Relaxed structures from a DFT study of Si on Zr's site in ZrO2 (P21/c)

They can include metastable forms and reference structures, such as a clean host or a free molecule. Learned potentials proposed many of the starting structures, and made any amorphous part.

A periodic cell (O48SiZr23), relaxed in r2SCAN:
72
Lattice="6.0144 -5.2253 -5.2696 6.0144 5.2253 -5.2696 3.4302 0 10.5104" pbc="T T T"
O 8.579 0.877 -7.086
Zr 10.248 -0.274 -6.792
Zr 7.32 2.428 -6.378
Zr 7.273 -2.926 -6.348
O 9.025 -1.806 -6.014
O 10.914 1.267 -5.452
O 6.235 3.961 -5.256
O 11.364 -1.312 -5.183
O 6.245 -1.276 -5.14
O 8.079 1.735 -4.448
O 7.877 -3.726 -4.296
Zr 9.753 2.865 -4.164
Zr 9.742 -2.472 -4.147
Zr 12.046 0.2 -3.778
Zr 6.893 0.217 -3.738
O 8.59 -0.934 -3.447
O 5.623 -3.998 -2.888
O 10.451 1.327 -2.804
O 5.359 1.431 -2.743
O 10.932 -1.382 -2.562
O 6.045 4.047 -2.582
O 5.809 -1.367 -2.505
O 12.773 0.842 -1.878
O 2.523 0.858 -1.818
O 7.661 0.852 -1.823
O 7.717 -4.393 -1.74
Zr 14.571 -0.213 -1.573
Zr 4.242 -0.224 -1.534
Zr 9.4 -0.232 -1.549
Zr 6.48 -2.808 -1.093
Zr 6.513 2.412 -1.118
O 8.22 -1.758 -0.823
O 3.057 -1.733 -0.799
O 8.263 3.456 -0.828
O 4.901 1.256 -0.118
O 10.075 1.251 -0.139
O 5.381 -1.286 0.114
O 10.546 -1.279 0.107
O 7.228 -3.496 0.804
O 7.25 1.721 0.776
O 12.411 1.689 0.789
Zr 8.978 -2.414 1.096
Zr 8.987 2.82 1.087
Zr 6.067 0.218 1.498
Zr 11.221 0.198 1.524
O 7.782 -0.897 1.802
O 7.763 4.321 1.776
O 12.954 -0.933 1.861
O 2.486 -0.818 1.866
Si 1.125 0.263 2.033
O 9.671 -3.923 2.435
O 4.466 1.298 2.503
O 9.654 1.317 2.496
O 4.917 -1.368 2.716
O 10.127 3.861 2.676
O 10.102 -1.388 2.751
O 6.817 0.886 3.398
Zr 8.532 -0.243 3.724
Zr 3.475 -0.248 3.781
Zr 5.636 -2.87 4.135
Zr 5.645 2.395 4.147
O 7.301 -1.703 4.446
O 7.309 3.536 4.438
O 9.01 -3.827 4.913
O 4.08 1.261 5.129
O 9.202 1.258 5.117
O 4.565 -1.284 5.363
O 6.44 1.726 6.028
Zr 8.16 -2.471 6.318
Zr 8.191 2.904 6.289
Zr 5.266 0.215 6.755
O 6.96 -0.907 7.067

A periodic cell (O96SiZr47, charge +2), relaxed in r2SCAN:
144
Lattice="-4.2916 10.4506 -5.2504 -4.2916 -10.4506 -5.2504 -6.8758 0 10.5295" pbc="T T T"
Si -7.704 0.866 -8.964
O -9.103 1.343 -8.11
O -8.973 -1.512 -7.648
O -6.907 0.831 -7.396
O -6.913 -4.357 -7.067
Zr -10.36 -0.273 -6.765
Zr -8.095 2.416 -6.353
Zr -8.122 -2.852 -6.343
O -6.408 -1.679 -6.111
O -6.357 3.454 -6.095
O -4.539 -3.938 -5.388
O -9.654 1.271 -5.415
O -4.519 1.269 -5.351
O -4.498 6.496 -5.366
O -4.399 -9.243 -5.257
O -9.217 -1.275 -5.085
O -9.17 3.93 -5.142
O -7.271 1.626 -4.557
O -7.348 -3.479 -4.425
O -7.362 6.954 -4.412
Zr -5.681 -7.56 -4.179
Zr -10.781 -2.393 -4.123
Zr -5.621 -2.399 -4.15
Zr -5.616 2.828 -4.14
Zr -5.654 8.02 -4.048
Zr -8.554 -4.996 -3.726
Zr -3.387 -5.003 -3.734
Zr -8.53 0.2 -3.734
Zr -3.36 0.208 -3.711
Zr -8.548 5.431 -3.713
Zr -3.386 5.424 -3.726
O -6.811 -6.07 -3.446
O -11.983 -0.889 -3.396
O -6.795 -0.89 -3.432
O -6.832 4.303 -3.436
O -10.113 -3.884 -2.719
O -4.946 -3.873 -2.74
O -10.103 1.328 -2.749
O -4.943 1.334 -2.737
O -4.966 6.471 -2.74
O -4.49 -6.575 -2.515
O -9.629 -1.345 -2.494
O -4.449 -1.346 -2.499
O -9.628 3.867 -2.505
O -4.473 3.862 -2.514
O -7.778 -4.354 -1.809
O -2.626 -4.35 -1.803
O -12.931 0.891 -1.776
O -7.762 0.888 -1.834
O -2.613 0.87 -1.791
O -7.787 6.093 -1.798
Zr -6.048 -5.435 -1.515
Zr -11.204 -0.216 -1.511
Zr -6.039 -0.224 -1.523
Zr -6.06 4.988 -1.513
Zr -8.933 -2.823 -1.108
Zr -3.785 -2.821 -1.083
Zr -8.968 2.38 -1.099
Zr -3.83 2.392 -1.104
Zr -8.982 7.614 -1.086
O -7.232 -6.96 -0.807
O -1.964 -1.763 -0.769
O -12.391 -1.733 -0.761
O -7.228 -1.732 -0.803
O -7.244 3.466 -0.803
O -2.072 3.47 -0.843
O -7.28 8.733 -0.771
O -10.542 -3.957 -0.099
O -5.375 -3.962 -0.113
O -10.569 1.269 -0.092
O -5.392 1.265 -0.108
O -10.553 6.495 -0.098
O -5.406 6.487 -0.102
O -10.056 -6.491 0.12
O -10.042 -1.283 0.12
O -4.9 -1.275 0.124
O -4.907 3.95 0.115
O -10.049 3.961 0.13
O -8.209 -8.731 0.826
O -8.207 -3.501 0.814
O -8.228 1.716 0.826
O -3.061 1.742 0.811
O -8.222 6.963 0.833
O -13.365 -3.455 0.867
O -13.454 1.89 0.92
Zr -11.573 -2.543 1.009
Zr -6.478 -7.64 1.097
Zr -6.484 -2.395 1.116
O -14.148 -0.699 1.122
Zr -6.485 2.818 1.107
Zr -11.606 2.874 1.142
Zr -9.355 -5.034 1.544
Zr -9.423 0.225 1.528
Zr -4.26 0.221 1.537
Zr -9.389 5.444 1.53
O -7.653 -6.121 1.833
O -7.734 -0.921 1.847
O -2.561 -0.881 1.816
O -7.663 4.342 1.822
O -12.794 4.399 1.828
O -10.93 -3.901 2.52
O -5.826 -3.889 2.52
O -5.848 1.335 2.528
O -11.021 1.356 2.537
O -10.965 6.564 2.528
O -10.865 -1.306 2.648
O -10.479 -6.575 2.749
O -5.327 3.867 2.739
O -5.371 -1.343 2.758
O -10.48 3.886 2.762
O -10.499 9.107 2.809
O -3.473 0.9 3.421
O -8.638 -4.346 3.469
O -8.702 0.842 3.457
O -8.623 6.086 3.466
Zr -12.061 -5.438 3.733
Zr -6.905 -5.443 3.745
Zr -6.937 -0.221 3.746
Zr -6.892 4.975 3.719
Zr -12.092 -0.126 3.847
Zr -12.063 5.021 3.756
Zr -9.813 -8.026 4.149
Zr -9.813 7.578 4.142
Zr -9.854 -2.833 4.168
Zr -9.816 2.403 4.173
Zr -4.67 2.379 4.16
O -8.085 3.466 4.438
O -8.087 -6.969 4.468
O -8.155 -1.717 4.463
O -6.258 1.262 5.161
O -10.946 -6.476 5.377
O -10.924 -1.256 5.383
O -5.806 -1.275 5.395
O -10.93 3.945 5.391
O -10.844 9.128 5.492
O -9.101 -3.475 6.069
O -9.075 1.742 6.094
Zr -7.36 -2.397 6.38
Zr -7.335 2.823 6.367
Zr -5.113 0.213 6.804
O -8.517 -0.873 7.116
O -8.511 4.36 7.063
O -6.691 1.348 7.811
Zr -7.77 -0.188 9.029

A periodic cell (O96SiZr47, charge +2), relaxed in r2SCAN:
144
Lattice="-4.2916 10.4506 -5.2504 -4.2916 -10.4506 -5.2504 -6.8758 0 10.5295" pbc="T T T"
Si -7.909 0.582 -9.354
O -8.993 1.267 -8.213
O -6.866 -0.154 -8.105
O -9 -1.525 -7.609
O -6.933 -4.365 -7.042
O -6.928 0.724 -6.911
Zr -10.371 -0.266 -6.759
Zr -8.135 2.45 -6.371
Zr -8.112 -2.845 -6.319
O -6.334 -1.78 -6.06
O -6.376 3.461 -6.095
O -4.551 -9.08 -5.426
O -4.533 -3.939 -5.365
O -9.676 1.298 -5.449
O -4.478 6.591 -5.354
O -4.526 1.275 -5.336
O -9.228 -1.258 -5.068
O -4.008 9.556 -4.884
O -7.342 1.722 -4.494
O -7.366 -3.47 -4.381
O -7.34 6.984 -4.403
Zr -5.674 -7.559 -4.182
Zr -10.791 -2.389 -4.11
Zr -5.628 -2.407 -4.123
Zr -5.639 2.845 -4.14
Zr -5.617 8.09 -4.065
Zr -8.565 -4.997 -3.715
Zr -3.4 -5 -3.725
Zr -8.526 0.221 -3.733
Zr -3.376 0.237 -3.699
Zr -8.54 5.462 -3.707
Zr -3.395 5.457 -3.71
O -6.837 -6.08 -3.425
O -6.792 -0.859 -3.438
O -6.833 4.337 -3.432
O -12.024 -0.941 -3.332
O -10.111 1.339 -2.755
O -10.126 -3.878 -2.707
O -4.952 -3.881 -2.72
O -4.97 1.351 -2.73
O -4.972 6.49 -2.745
O -4.533 -6.584 -2.516
O -9.646 -1.334 -2.484
O -4.461 -1.339 -2.491
O -9.632 3.882 -2.496
O -4.483 3.878 -2.515
O -7.795 -4.346 -1.788
O -2.627 -4.342 -1.795
O -12.919 0.934 -1.829
O -7.786 0.884 -1.807
O -2.633 0.899 -1.814
O -7.787 6.125 -1.798
Zr -6.071 -5.42 -1.505
Zr -11.21 -0.198 -1.503
Zr -6.049 -0.206 -1.515
Zr -6.061 5.017 -1.515
Zr -8.934 -2.804 -1.104
Zr -3.79 -2.81 -1.065
Zr -8.973 2.398 -1.092
Zr -3.845 2.411 -1.1
Zr -8.991 7.623 -1.069
O -7.26 -6.926 -0.782
O -7.226 -1.734 -0.803
O -2 -1.735 -0.773
O -7.262 3.496 -0.792
O -2.106 3.511 -0.82
O -7.311 8.78 -0.73
O -12.455 -1.586 -0.6
O -10.554 -3.941 -0.093
O -5.376 -3.946 -0.093
O -10.573 1.277 -0.089
O -5.406 1.285 -0.102
O -10.558 6.492 -0.085
O -5.408 6.502 -0.093
O -10.074 -6.474 0.115
O -4.892 -6.5 0.105
O -10.039 -1.271 0.119
O -4.91 -1.258 0.132
O -4.925 3.964 0.119
O -10.097 3.947 0.156
O -8.195 -8.754 0.794
O -8.22 -3.488 0.833
O -13.526 1.657 0.804
O -8.24 1.736 0.837
O -3.054 1.739 0.795
O -8.226 6.946 0.833
O -13.381 -3.365 0.943
Zr -11.529 -2.541 1.044
Zr -6.479 -7.63 1.094
Zr -6.487 -2.386 1.129
Zr -11.687 2.815 1.139
Zr -6.502 2.836 1.112
Zr -9.356 -5.04 1.547
Zr -9.418 0.23 1.529
Zr -4.267 0.243 1.536
Zr -9.422 5.449 1.543
O -7.719 -0.89 1.841
O -2.573 -0.87 1.829
O -7.695 4.356 1.848
O -7.674 -6.145 1.859
O -12.859 4.322 1.861
O -10.934 -3.922 2.538
O -5.837 -3.882 2.535
O -11.055 1.315 2.542
O -5.855 1.347 2.528
O -10.979 6.566 2.542
O -10.501 -6.561 2.734
O -10.733 -1.365 2.667
O -5.354 3.882 2.741
O -5.374 -1.331 2.772
O -10.518 3.871 2.76
O -10.512 9.115 2.851
O -3.458 0.95 3.395
O -8.637 -4.371 3.475
O -8.72 0.846 3.468
O -8.634 6.168 3.498
Zr -12.076 -5.427 3.745
Zr -6.914 4.993 3.723
Zr -6.902 -5.455 3.766
Zr -6.944 -0.216 3.754
Zr -12.066 5.037 3.759
Zr -11.988 -0.231 3.886
Zr -9.83 -8.012 4.096
Zr -9.826 -2.863 4.177
Zr -9.842 2.412 4.173
Zr -4.679 2.391 4.152
Zr -9.795 7.651 4.205
O -8.117 3.492 4.436
O -8.12 -6.968 4.499
O -8.139 -1.736 4.461
O -6.26 1.278 5.141
O -10.942 -6.456 5.378
O -10.885 -1.264 5.401
O -5.816 -1.271 5.417
O -10.956 3.997 5.387
O -9.081 -3.502 6.082
O -9.09 1.762 6.09
Zr -7.362 -2.394 6.398
Zr -7.356 2.842 6.355
Zr -5.115 0.225 6.796
O -8.53 -0.868 7.105
O -8.527 4.381 7.066
O -6.688 1.352 7.756
Zr -7.798 -0.185 9.012

A periodic cell (O48SiZr23, charge +2), relaxed in r2SCAN:
72
Lattice="6.0144 -5.2253 -5.2696 6.0144 5.2253 -5.2696 3.4302 0 10.5104" pbc="T T T"
O 8.556 0.903 -7.099
Zr 10.27 -0.182 -6.794
Zr 7.385 2.381 -6.371
O 9.092 -1.771 -5.954
O 10.929 1.318 -5.425
O 6.287 -1.236 -5.172
O 11.458 -1.222 -5.148
O 6.189 4.209 -4.898
O 7.152 -3.937 -4.595
O 8.137 1.697 -4.475
Zr 9.803 2.87 -4.18
Zr 10.023 -2.297 -4.137
Zr 6.938 0.213 -3.752
Zr 12.134 0.281 -3.744
O 8.64 -0.982 -3.431
O 5.342 -4.059 -2.848
O 10.546 1.363 -2.776
O 5.381 1.359 -2.741
O 5.814 -1.378 -2.527
O 11.048 -1.308 -2.533
O 5.953 3.939 -2.487
O 7.6 -4.4 -2.085
O 12.93 0.969 -1.865
O 7.718 0.879 -1.849
O 2.563 0.951 -1.833
Zr 4.248 -0.201 -1.524
Zr 9.427 -0.222 -1.546
Zr 14.574 -0.235 -1.526
Zr 6.493 -2.859 -1.185
Zr 6.548 2.363 -1.102
O 8.218 -1.749 -0.859
O 3.047 -1.7 -0.792
O 8.222 3.527 -0.8
O 4.907 1.307 -0.108
O 10.094 1.278 -0.146
O 5.39 -1.258 0.103
O 10.553 -1.269 0.083
O 7.317 -3.568 0.664
O 7.265 1.718 0.789
O 12.457 1.689 0.757
Zr 8.966 -2.387 1.046
Zr 8.988 2.841 1.108
Zr 6.06 0.208 1.507
Zr 11.224 0.231 1.484
O 2.435 -0.869 1.784
O 7.747 -0.93 1.828
Si 0.866 -0.119 1.83
O 12.885 -0.98 1.911
O 7.798 4.327 1.861
O 9.663 -3.855 2.458
O 9.663 1.346 2.485
O 4.459 1.38 2.486
O 4.863 -1.3 2.727
O 10.11 -1.296 2.688
O 10.121 3.897 2.807
O 6.811 0.888 3.41
Zr 3.363 -0.193 3.714
Zr 8.531 -0.194 3.725
Zr 10.832 -2.715 3.974
Zr 5.634 -2.805 4.154
Zr 5.649 2.388 4.156
O 7.366 -1.707 4.483
O 7.397 3.5 4.468
O 9.339 -3.801 5.072
O 4.056 1.265 5.097
O 9.221 1.329 5.125
O 4.545 -1.273 5.393
O 6.398 1.716 6.036
Zr 8.124 -2.383 6.385
Zr 8.117 2.848 6.379
Zr 5.208 0.224 6.77
O 6.915 -0.9 7.105

A periodic cell (O48SiZr23, charge -1, atomic moments summing to 0.7 μB), relaxed in r2SCAN:
72
Lattice="6.0144 -5.2253 -5.2696 6.0144 5.2253 -5.2696 3.4302 0 10.5104" pbc="T T T"
O 8.522 0.858 -7.059
Zr 10.288 -0.328 -6.805
Zr 7.369 2.361 -6.374
Zr 7.287 -2.91 -6.336
O 8.97 -1.801 -5.959
O 10.91 1.254 -5.42
O 11.333 -1.328 -5.091
O 6.198 -1.22 -5.118
O 6.273 4.341 -4.922
O 7.852 -3.747 -4.373
O 8.079 1.733 -4.433
Zr 9.701 -2.482 -4.125
Zr 9.787 2.84 -4.15
Zr 4.764 2.925 -4.101
Zr 12.015 0.186 -3.751
Zr 6.885 0.227 -3.719
O 8.568 -0.942 -3.402
O 5.538 -4.057 -2.938
O 10.431 1.318 -2.768
O 5.344 1.334 -2.735
O 5.792 -1.413 -2.49
O 10.92 -1.379 -2.495
O 6.033 3.98 -2.527
O 7.655 -4.437 -1.898
O 12.757 0.879 -1.855
O 7.634 0.847 -1.788
O 2.51 0.852 -1.808
Zr 4.234 -0.244 -1.512
Zr 9.362 -0.239 -1.512
Zr 14.542 -0.157 -1.501
Zr 6.478 -2.902 -1.144
Zr 6.436 2.409 -1.081
O 3.057 -1.756 -0.788
O 8.199 -1.793 -0.816
O 8.2 3.486 -0.772
O 4.852 1.239 -0.086
O 10.037 1.249 -0.11
O 5.379 -1.296 0.134
O 10.52 -1.284 0.136
O 7.248 -3.57 0.762
O 7.212 1.713 0.82
O 12.371 1.699 0.814
Zr 8.946 -2.427 1.105
Zr 8.931 2.836 1.14
Zr 6.03 0.211 1.522
Zr 11.181 0.192 1.544
O 2.51 -0.868 1.839
O 7.739 -0.927 1.838
Si 1.028 0.103 1.792
O 12.907 -0.914 1.859
O 7.731 4.318 1.854
O 9.655 -3.932 2.436
O 4.449 1.3 2.525
O 9.615 1.314 2.508
O 4.888 -1.365 2.761
O 10.063 -1.379 2.765
O 10.075 3.857 2.814
O 6.811 0.909 3.421
Zr 3.39 -0.244 3.772
Zr 8.512 -0.23 3.755
Zr 5.594 -2.851 4.183
Zr 5.658 2.404 4.184
O 7.235 -1.649 4.49
O 7.395 3.528 4.504
O 8.95 -3.707 4.871
O 4.075 1.264 5.121
O 9.199 1.344 5.137
O 4.5 -1.285 5.428
O 6.418 1.739 6.076
Zr 8.134 -2.468 6.347
Zr 5.246 0.219 6.778
O 6.915 -0.927 7.109

A periodic cell (O48SiZr23, charge -1, atomic moments summing to 0.6 μB), relaxed in r2SCAN:
72
Lattice="6.0144 -5.2253 -5.2696 6.0144 5.2253 -5.2696 3.4302 0 10.5104" pbc="T T T"
O 8.469 0.821 -7.063
Zr 10.26 -0.231 -6.828
Zr 7.305 -2.862 -6.392
Zr 7.317 2.407 -6.38
O 9.041 -1.761 -6.038
O 10.897 1.25 -5.332
O 6.196 3.875 -5.27
O 6.262 -1.289 -5.149
O 11.403 -1.282 -5.135
O 8.085 -3.584 -4.454
O 8.07 1.773 -4.428
Zr 9.839 -2.379 -4.181
Zr 9.817 2.792 -4.188
Zr 6.895 0.206 -3.761
Zr 12.065 0.205 -3.733
O 8.635 -0.9 -3.453
O 5.34 1.294 -2.771
O 10.477 1.336 -2.754
O 5.19 -3.8 -2.612
O 5.865 -1.336 -2.528
O 10.959 -1.346 -2.522
O 5.717 3.788 -2.458
O 7.701 -4.32 -1.988
O 12.836 0.906 -1.878
O 2.525 0.862 -1.831
O 7.674 0.88 -1.837
Zr 4.241 -0.242 -1.554
Zr 9.376 -0.233 -1.537
Zr 14.596 -0.213 -1.537
Zr 6.417 -2.851 -1.127
Zr 6.459 2.38 -1.14
O 3.066 -1.767 -0.819
O 8.188 -1.756 -0.841
O 8.2 3.521 -0.849
O 4.903 1.252 -0.134
O 10.048 1.257 -0.132
O 5.387 -1.296 0.101
O 10.505 -1.286 0.109
O 7.28 -3.594 0.703
O 7.24 1.714 0.788
O 12.378 1.707 0.79
Zr 8.951 -2.416 1.069
Zr 8.961 2.828 1.083
Zr 6.048 0.218 1.503
Zr 11.184 0.209 1.532
Si 1.455 0.366 1.692
O 7.738 -0.932 1.805
O 12.883 -0.904 1.818
O 2.676 -0.771 1.769
O 7.763 4.299 1.826
O 9.669 -3.911 2.43
O 4.48 1.342 2.492
O 9.588 1.342 2.491
O 4.933 -1.356 2.74
O 10.068 -1.367 2.729
O 10.139 3.872 2.683
O 6.811 0.889 3.405
Zr 8.521 -0.247 3.737
Zr 3.452 -0.242 3.763
Zr 5.631 -2.859 4.157
Zr 5.651 2.406 4.158
O 7.293 -1.691 4.458
O 7.279 3.577 4.468
O 9.087 -3.831 4.963
O 9.191 1.234 5.126
O 4.064 1.254 5.108
O 4.53 -1.278 5.359
O 6.41 1.724 6.042
Zr 8.151 -2.481 6.356
Zr 8.156 2.887 6.355
Zr 5.249 0.206 6.761
O 6.945 -0.919 7.07

A periodic cell (O96SiZr47, charge -1, atomic moments summing to 0.6 μB), relaxed in r2SCAN:
144
Lattice="-4.2916 10.4506 -5.2504 -4.2916 -10.4506 -5.2504 -6.8758 0 10.5295" pbc="T T T"
O -8.852 -1.432 -7.703
O -6.882 0.903 -7.184
O -6.915 -4.339 -7.068
Zr -10.301 -0.207 -6.805
Zr -8.124 -2.83 -6.364
Zr -8.164 2.405 -6.352
O -6.368 -1.712 -6.079
O -6.38 3.474 -6.074
O -4.635 -9.053 -5.505
O -4.532 -3.952 -5.367
O -4.517 1.253 -5.357
O -4.524 6.456 -5.361
O -9.69 1.26 -5.302
O -9.191 -1.265 -5.109
O -7.326 1.681 -4.49
O -7.35 -3.48 -4.423
O -7.34 6.963 -4.424
Zr -5.631 2.821 -4.154
Zr -5.578 -7.682 -4.135
Zr -10.769 -2.383 -4.145
Zr -5.626 -2.396 -4.137
Zr -5.569 8.116 -4.147
Zr -8.516 -5.015 -3.721
Zr -3.392 -5.007 -3.725
Zr -8.547 0.213 -3.711
Zr -3.364 0.218 -3.694
Zr -3.391 5.441 -3.731
Zr -8.527 5.461 -3.721
O -6.792 -6.104 -3.432
O -11.947 -0.863 -3.424
O -6.809 -0.879 -3.43
O -6.824 4.321 -3.434
O -4.961 6.528 -2.75
O -10.107 -3.882 -2.728
O -4.96 -3.872 -2.736
O -10.117 1.347 -2.705
O -4.97 1.341 -2.739
O -5.079 -9 -2.604
O -4.442 -6.529 -2.505
O -9.633 -1.342 -2.485
O -4.485 -1.342 -2.504
O -9.637 3.877 -2.491
O -4.478 3.874 -2.515
O -7.785 -4.354 -1.795
O -2.621 -4.343 -1.81
O -12.942 0.87 -1.787
O -7.78 0.883 -1.803
O -2.645 0.872 -1.804
O -7.782 6.092 -1.799
Zr -6.051 -5.448 -1.528
Zr -11.216 -0.216 -1.501
Zr -6.049 -0.218 -1.515
Zr -6.043 5.007 -1.525
Zr -8.97 -2.831 -1.09
Zr -3.801 -2.825 -1.079
Zr -8.966 2.394 -1.086
Zr -3.806 2.397 -1.093
Zr -8.955 7.626 -1.089
O -7.237 -6.961 -0.796
O -12.377 -1.757 -0.8
O -7.246 -1.74 -0.806
O -2.149 -1.684 -0.796
O -7.239 3.484 -0.806
O -2.119 3.527 -0.81
O -7.244 8.718 -0.795
O -5.395 -3.962 -0.103
O -10.557 -3.943 -0.09
O -10.545 1.271 -0.085
O -5.397 1.272 -0.11
O -10.539 6.49 -0.096
O -5.388 6.494 -0.111
O -10.063 -6.482 0.13
O -4.904 -6.504 0.121
O -10.062 -1.267 0.145
O -4.928 -1.267 0.126
O -10.058 3.958 0.143
O -4.916 3.963 0.119
O -8.219 -8.698 0.835
O -8.222 -3.491 0.835
O -8.219 1.743 0.839
O -3.077 1.754 0.83
O -8.213 6.973 0.838
O -13.38 -3.451 0.867
O -13.369 1.67 0.87
Zr -6.487 -7.624 1.122
Zr -11.641 -2.412 1.107
Zr -6.484 -2.401 1.114
Zr -6.477 2.835 1.11
Zr -11.61 2.854 1.132
Zr -9.403 -5.012 1.546
Zr -9.397 0.222 1.542
Zr -4.243 0.221 1.533
Zr -9.393 5.463 1.556
Si -13.984 0.386 1.742
O -7.676 -6.104 1.841
O -7.676 -0.877 1.821
O -2.532 -0.862 1.811
O -12.767 -0.758 1.801
O -12.82 4.342 1.835
O -7.665 4.358 1.82
O -10.967 -3.88 2.53
O -5.822 -3.887 2.525
O -5.839 1.344 2.514
O -10.967 1.353 2.545
O -10.981 6.578 2.536
O -5.35 -1.352 2.746
O -5.336 3.879 2.747
O -10.466 9.114 2.719
O -10.5 -6.581 2.765
O -10.509 -1.35 2.778
O -10.486 3.885 2.763
O -8.648 -4.368 3.47
O -8.656 0.856 3.47
O -3.525 0.852 3.463
O -8.653 6.085 3.473
Zr -6.908 -0.22 3.738
Zr -6.918 5.016 3.734
Zr -12.082 -5.454 3.763
Zr -6.918 -5.458 3.756
Zr -11.994 -0.237 3.814
Zr -12.074 5 3.762
Zr -9.878 -8.083 4.166
Zr -9.82 -2.85 4.181
Zr -9.82 2.399 4.178
Zr -4.668 2.387 4.152
Zr -9.867 7.656 4.18
O -8.088 3.474 4.441
O -8.11 -6.979 4.491
O -8.1 -1.743 4.45
O -6.249 1.271 5.136
O -10.974 9.098 5.272
O -10.91 -6.484 5.396
O -10.903 -1.279 5.409
O -5.771 -1.266 5.365
O -10.923 3.931 5.392
O -9.07 -3.49 6.09
O -9.073 1.744 6.095
Zr -7.339 -2.386 6.374
Zr -7.337 2.831 6.369
Zr -5.102 0.216 6.777
O -8.523 -0.878 7.097
O -8.522 4.359 7.073
O -6.663 1.335 7.74
Zr -7.741 -0.212 9.042

A periodic cell (O48SiZr23, charge +4), relaxed in HSE06:
72
Lattice="6.0144 -5.2253 -5.2696 6.0144 5.2253 -5.2696 3.4302 0 10.5104" pbc="T T T"
O 8.684 0.987 -7.134
Zr 10.285 -0.25 -6.793
Zr 7.351 -2.779 -6.436
Zr 7.44 2.424 -6.406
O 9.038 -1.717 -6.028
O 10.964 1.297 -5.451
O 11.346 -1.358 -5.206
O 6.216 -1.187 -5.197
O 6.179 4.33 -5.031
O 7.979 -3.726 -4.433
O 8.132 1.782 -4.448
Zr 9.936 2.651 -4.268
Zr 9.768 -2.478 -4.167
Si 6.634 -4.692 -4.147
Zr 12.08 0.039 -3.809
Zr 6.937 0.25 -3.758
O 8.609 -0.95 -3.466
O 5.632 -3.927 -2.957
O 7.382 4.739 -2.903
O 10.544 1.227 -2.828
O 5.383 1.445 -2.744
O 10.988 -1.419 -2.597
O 5.765 -1.295 -2.577
O 6.245 3.95 -2.466
O 12.886 0.965 -2.014
O 2.558 0.972 -1.875
O 7.697 0.798 -1.847
Zr 9.437 -0.241 -1.595
Zr 14.542 -0.176 -1.611
Zr 4.209 -0.165 -1.542
Zr 6.472 -2.658 -1.195
Zr 6.577 2.29 -1.051
O 8.272 -1.821 -0.879
O 8.291 3.381 -0.825
O 7.482 -4.463 -0.589
O 3.028 -1.583 -0.634
O 10.14 1.255 -0.179
O 4.917 1.207 -0.072
O 5.479 -1.344 0.066
O 10.59 -1.263 0.078
O 7.402 -3.672 0.616
O 12.477 1.67 0.669
O 7.295 1.63 0.793
Zr 9.095 -2.33 1.074
Zr 9.015 2.773 1.089
Zr 6.033 0.183 1.528
Zr 11.301 0.233 1.477
O 7.73 -1.016 1.824
O 7.79 4.271 1.79
O 13.061 -0.921 1.897
O 9.67 -3.84 2.462
O 4.372 1.256 2.543
O 9.746 1.311 2.453
O 4.645 -1.377 2.632
O 10.15 -1.304 2.692
O 10.109 3.889 2.77
O 6.821 0.889 3.349
Zr 8.554 -0.192 3.672
Zr 3.372 -0.221 3.899
Zr 5.64 -2.863 4.092
Zr 5.67 2.369 4.125
O 7.377 3.527 4.42
O 7.286 -1.637 4.451
O 9.199 -3.832 5.061
O 9.281 1.389 5.066
O 4.108 1.272 5.151
O 4.528 -1.244 5.35
O 6.458 1.712 5.995
Zr 8.074 -2.308 6.276
Zr 8.146 2.843 6.258
Zr 5.224 0.246 6.781
O 6.846 -0.939 7.147

A periodic cell (O48SiZr23, charge +3, net moment 1 μB), relaxed in HSE06:
72
Lattice="6.0144 -5.2253 -5.2696 6.0144 5.2253 -5.2696 3.4302 0 10.5104" pbc="T T T"
O 8.663 1.017 -7.177
Zr 10.291 -0.319 -6.82
Zr 7.434 2.414 -6.409
O 9.031 -1.721 -6.02
O 10.964 1.291 -5.451
O 6.224 -1.214 -5.207
O 11.349 -1.351 -5.135
O 6.243 4.302 -4.959
O 8.005 -3.658 -4.476
O 8.145 1.763 -4.452
Zr 9.936 2.668 -4.275
Zr 9.808 -2.46 -4.162
Si 6.733 -4.728 -4.137
Zr 4.724 2.861 -4.13
Zr 12.076 0.053 -3.791
Zr 6.946 0.221 -3.785
O 8.629 -0.961 -3.454
O 5.74 -4.019 -2.945
O 5.376 1.249 -2.807
O 10.546 1.24 -2.825
O 5.766 -1.388 -2.596
O 11.003 -1.396 -2.555
O 5.685 3.704 -2.413
O 12.909 0.975 -2.015
O 7.688 0.805 -1.867
O 2.568 0.951 -1.883
Zr 4.229 -0.201 -1.569
Zr 9.419 -0.236 -1.59
Zr 14.553 -0.193 -1.586
Zr 6.473 -2.701 -1.194
Zr 6.506 2.317 -1.134
O 8.26 -1.826 -0.878
O 8.246 3.421 -0.909
O 7.502 -4.479 -0.594
O 3.033 -1.603 -0.647
O 10.124 1.275 -0.197
O 4.911 1.21 -0.113
O 5.482 -1.34 0.048
O 10.565 -1.253 0.078
O 7.421 -3.691 0.616
O 12.491 1.659 0.641
O 7.274 1.663 0.766
Zr 9.097 -2.33 1.068
Zr 8.979 2.783 1.051
Zr 6.055 0.202 1.5
Zr 11.27 0.259 1.474
O 7.734 -1.002 1.807
O 7.787 4.269 1.804
O 12.902 -0.926 1.853
O 1.968 -0.261 2.122
O 9.683 -3.839 2.448
O 9.691 1.334 2.438
O 4.42 1.278 2.522
O 4.72 -1.38 2.633
O 10.128 -1.295 2.695
O 10.106 3.899 2.782
O 6.833 0.901 3.344
Zr 8.558 -0.177 3.678
Zr 3.412 -0.207 3.852
Zr 10.791 -2.785 4.049
Zr 5.645 -2.859 4.082
Zr 5.709 2.387 4.151
O 7.298 -1.636 4.45
O 7.408 3.543 4.47
O 9.239 -3.864 5.06
O 4.127 1.279 5.135
O 9.288 1.375 5.068
O 4.519 -1.259 5.346
O 6.459 1.704 6.016
Zr 8.09 -2.345 6.258
Zr 5.232 0.233 6.772
O 6.844 -0.981 7.131
